Relaxed structures from a DFT study of B on N's site in GaN (P63mc); B relaxed off the site, like an interstitial beside a vacancy

They can include metastable forms, forms that only their symmetry keeps from distorting, and reference structures, such as a clean host or a free molecule. Many lattices were held, and may come from another functional.

A supercell with the defect (1 B, 96 Ga and 95 N atoms, charge +4), relaxed in r2SCAN:
192
Lattice="12.756 0 0 6.378 11.047 0 0 0 15.5782" pbc="T T T"
N 3.176 1.845 1.946
N 6.38 1.841 1.947
N 9.578 1.838 1.912
N 11.17 4.594 1.913
N 9.568 7.362 1.947
N 12.757 7.362 1.946
N 7.964 10.135 1.947
N 11.161 10.126 1.95
N 14.353 10.126 1.946
N 4.78 4.601 1.957
N 7.971 4.604 1.963
N 14.337 4.572 1.959
N 6.377 7.368 1.957
N 15.943 7.365 1.959
N 17.56 10.153 1.959
Ga 11.211 0.958 2.437
Ga 12.749 3.621 2.438
Ga 9.562 3.685 2.466
Ga 1.651 0.888 2.59
Ga 4.794 0.909 2.581
Ga 7.969 0.909 2.559
Ga 3.197 3.68 2.577
Ga 6.372 3.676 2.57
Ga 4.783 6.444 2.582
Ga 14.338 6.446 2.571
Ga 7.976 6.453 2.57
Ga 11.168 6.452 2.558
Ga 6.385 9.2 2.577
Ga 9.581 9.2 2.58
Ga 12.755 9.205 2.576
Ga 15.937 9.214 2.571
B 11.173 2.757 4.397
N 1.651 0.887 4.529
N 4.784 0.916 4.537
N 7.92 0.888 4.523
N 11.182 1.262 4.471
N 9.885 3.497 4.487
N 12.472 3.492 4.47
N 3.173 3.668 4.541
N 6.392 3.669 4.539
N 4.784 6.444 4.544
N 7.992 6.441 4.539
N 14.331 6.435 4.537
N 11.163 6.507 4.523
N 6.383 9.227 4.541
N 9.572 9.209 4.537
N 12.753 9.208 4.536
N 15.945 9.229 4.537
Ga 3.235 1.834 5.212
Ga 6.346 1.829 5.205
Ga 4.783 4.609 5.195
Ga 7.846 4.678 5.243
Ga 14.463 4.669 5.239
Ga 6.373 7.363 5.195
Ga 9.563 7.4 5.205
Ga 12.763 7.402 5.204
Ga 15.949 7.363 5.19
Ga 17.541 9.999 5.238
Ga 8.002 10.09 5.212
Ga 11.165 10.125 5.197
Ga 14.323 10.102 5.204
Ga 9.373 1.729 5.325
Ga 12.955 1.725 5.342
Ga 11.16 4.828 5.324
N 6.379 1.836 7.148
N 4.783 4.599 7.138
N 7.986 4.594 7.138
N 14.336 4.592 7.137
N 6.38 7.365 7.138
N 9.57 7.365 7.148
N 12.753 7.364 7.147
N 15.942 7.365 7.135
N 11.162 10.125 7.144
N 14.348 10.126 7.147
N 17.541 10.142 7.137
N 3.188 1.836 7.151
N 9.553 1.828 7.197
N 12.775 1.828 7.209
N 11.165 4.62 7.197
N 7.975 10.128 7.151
Ga 4.785 0.911 7.807
Ga 7.939 0.898 7.845
Ga 11.16 0.912 7.836
Ga 3.199 3.671 7.809
Ga 6.367 3.669 7.808
Ga 9.563 3.683 7.829
Ga 12.761 3.685 7.835
Ga 4.782 6.443 7.796
Ga 7.977 6.458 7.808
Ga 11.163 6.483 7.845
Ga 14.346 6.458 7.805
Ga 6.392 9.2 7.809
Ga 9.575 9.207 7.808
Ga 12.751 9.208 7.805
Ga 15.93 9.2 7.805
Ga 1.631 0.898 7.854
N 3.188 3.683 9.747
N 6.38 3.683 9.744
N 4.784 6.444 9.739
N 7.973 6.443 9.744
N 14.351 6.443 9.744
N 6.378 9.207 9.747
N 12.757 9.206 9.748
N 15.947 9.206 9.744
N 1.601 0.917 9.779
N 4.784 0.921 9.75
N 7.967 0.917 9.77
N 11.162 0.92 9.763
N 9.567 3.683 9.756
N 12.757 3.683 9.763
N 11.162 6.451 9.771
N 9.568 9.206 9.751
Ga 3.199 1.844 10.403
Ga 6.371 1.844 10.401
Ga 9.561 1.841 10.401
Ga 12.76 1.839 10.403
Ga 4.785 4.608 10.39
Ga 7.966 4.607 10.396
Ga 11.16 4.61 10.401
Ga 14.358 4.608 10.397
Ga 6.375 7.362 10.39
Ga 9.562 7.37 10.402
Ga 12.762 7.37 10.401
Ga 15.949 7.363 10.39
Ga 7.976 10.117 10.404
Ga 11.163 10.126 10.396
Ga 14.349 10.119 10.401
Ga 17.539 10.118 10.397
N 6.372 1.844 12.348
N 4.782 4.604 12.341
N 7.966 4.605 12.344
N 14.353 4.606 12.349
N 6.375 7.363 12.341
N 9.56 7.367 12.348
N 12.758 7.366 12.348
N 15.945 7.364 12.342
N 11.16 10.126 12.346
N 14.35 10.122 12.348
N 17.537 10.121 12.348
N 3.19 1.844 12.354
N 9.561 1.842 12.351
N 12.754 1.841 12.362
N 11.157 4.606 12.351
N 7.97 10.122 12.354
Ga 1.603 0.914 12.959
Ga 4.785 0.917 12.981
Ga 7.96 0.915 12.97
Ga 11.15 0.912 12.951
Ga 3.194 3.686 12.978
Ga 6.373 3.684 12.979
Ga 9.557 3.687 12.969
Ga 12.756 3.695 12.952
Ga 4.782 6.444 12.979
Ga 7.967 6.446 12.979
Ga 14.352 6.45 12.98
Ga 11.159 6.456 12.971
Ga 6.377 9.198 12.978
Ga 9.57 9.205 12.982
Ga 12.753 9.206 12.98
Ga 15.94 9.2 12.98
N 4.779 0.92 14.94
N 7.962 0.916 14.929
N 11.153 0.916 14.943
N 3.191 3.684 14.94
N 6.375 3.684 14.941
N 9.56 3.688 14.931
N 12.756 3.693 14.945
N 4.782 6.446 14.94
N 7.97 6.448 14.941
N 14.351 6.445 14.943
N 11.161 6.457 14.929
N 6.378 9.205 14.94
N 9.566 9.211 14.941
N 12.755 9.208 14.937
N 15.946 9.206 14.943
N 1.595 0.921 14.952
Ga 12.751 1.844 15.401
Ga 9.54 1.845 15.521
Ga 11.146 4.626 15.523
Ga 3.2 1.848 15.556
Ga 6.372 1.842 15.557
Ga 4.786 4.608 15.565
Ga 7.961 4.611 15.55
Ga 14.368 4.613 15.55
Ga 6.375 7.361 15.565
Ga 9.564 7.37 15.559
Ga 12.757 7.372 15.559
Ga 15.947 7.365 15.567
Ga 7.973 10.114 15.558
Ga 11.163 10.126 15.565
Ga 14.346 10.124 15.559
Ga 17.541 10.108 15.55

A supercell with the defect (1 B, 36 Ga and 35 N atoms, charge +4), relaxed in HSE06 with r2SCAN's correction to the forces for the k-mesh:
72
Lattice="9.5511 0 0 4.7755 8.2715 0 0 0 10.3603" pbc="T T T"
Ga 9.554 7.354 0
N 6.372 1.835 1.91
N 7.96 4.588 1.911
N 9.552 7.348 1.949
N 6.357 7.351 1.95
N 3.174 1.841 1.951
N 4.768 4.595 1.962
N 11.134 4.572 1.961
N 12.747 7.365 1.96
Ga 7.987 0.943 2.43
Ga 9.539 3.637 2.431
Ga 6.363 3.675 2.45
Ga 1.656 0.877 2.582
Ga 4.784 0.906 2.555
Ga 3.184 3.667 2.565
Ga 4.78 6.431 2.565
Ga 7.971 6.428 2.555
Ga 11.128 6.438 2.56
B 7.961 2.749 4.381
N 1.63 0.9 4.513
N 4.74 0.899 4.512
N 7.981 1.256 4.462
N 6.678 3.499 4.482
N 9.27 3.491 4.459
N 3.186 3.665 4.529
N 4.79 6.443 4.529
N 11.136 6.442 4.523
N 7.962 6.478 4.512
Ga 3.193 1.829 5.199
Ga 4.696 4.645 5.211
Ga 11.222 4.643 5.206
Ga 12.736 7.27 5.205
Ga 6.383 7.354 5.2
Ga 9.54 7.362 5.195
Ga 6.185 1.734 5.319
Ga 9.739 1.733 5.331
Ga 7.96 4.808 5.318
N 3.178 1.83 7.133
N 4.785 4.585 7.103
N 11.128 4.586 7.105
N 6.368 7.355 7.133
N 9.546 7.351 7.127
N 12.732 7.364 7.104
N 6.35 1.823 7.184
N 9.565 1.826 7.196
N 7.96 4.611 7.182
Ga 1.62 0.899 7.819
Ga 4.745 0.897 7.816
Ga 7.952 0.908 7.789
Ga 3.183 3.658 7.777
Ga 6.36 3.676 7.793
Ga 9.554 3.683 7.789
Ga 4.787 6.438 7.776
Ga 11.125 6.44 7.776
Ga 7.959 6.465 7.815
N 4.762 0.915 9.737
N 7.957 0.916 9.741
N 3.185 3.681 9.714
N 6.362 3.683 9.72
N 9.556 3.685 9.74
N 4.775 6.435 9.714
N 11.147 6.435 9.717
N 7.959 6.452 9.736
N 1.592 0.922 9.766
Ga 9.548 1.843 10.243
Ga 6.346 1.843 10.317
Ga 4.769 4.602 10.341
Ga 7.947 4.617 10.317
Ga 11.16 4.605 10.343
Ga 12.738 7.337 10.343
Ga 3.19 1.85 10.359
Ga 6.363 7.345 10.358
